Computed properties of H4MnO2BrCl (Cm)

This crystal was derived from H4MnO2Cl2 (C2/m) by replacing 50% of the Cl by Br in an ordered pattern.

Structure relaxed by PBE in the program GPAW. Also run on that structure: the hybrid HSE06 (VASP) and TPSS (VASP).

Computing times, on virtual CPUs of a shared server
Method | k-points | One run
PBE (GPAW) | 5×5×8 | 2.5 min on 6 CPUs
TPSS (VASP) | 5×5×8 | not given
HSE06 (VASP) | 3×3×4 | not given
One run is the wall time to compute the 9-atom cell from scratch, at fixed geometry with those k-points, plus any analysis of its bands, orbitals and charges, which differs between methods.

The formation energy's elemental references include the Br2 molecule and antiferromagnetic fcc Mn. Bulk H4MnO2BrCl was computed with parallel spins. At its relaxed geometry under PBE, one antiparallel start ends within 15 meV per magnetic atom, so the true order is left open.

The crystal is monoclinic (Cm). Its primitive cell in JSON:
{"lattice_angstrom": [[4.1484, -4.437, -0.0682], [4.1484, 4.437, -0.0682], [-0.9294, 0.0, 3.7298]], "species": ["H", "H", "H", "H", "O", "O", "Br", "Cl", "Mn"], "fractional": [[0.2143, 0.605, 0.8542], [0.3975, 0.7749, 0.1358], [0.7749, 0.3975, 0.1358], [0.605, 0.2143, 0.8542], [0.2428, 0.7592, 0.995], [0.7592, 0.2428, 0.995], [0.7691, 0.7691, 0.392], [0.2258, 0.2258, 0.622], [0.0114, 0.0114, 0.0161]]}

Band gap (eV): PBE gives 1.92, HSE06 gives 4.60, TPSS gives 2.24
Formation energy (eV/atom): PBE gives −1.004
Spin moment per atom (μB): PBE gives 0.56, HSE06 gives 0.56, TPSS gives 0.56
Volume per atom (Å³): PBE gives 15.19

In PBE the valence edge is mainly Mn d; the conduction edge is mainly Mn d. The machine-learned potential PET-OMat-S+D3(BJ) has no result, as it relaxes the crystal to another structure.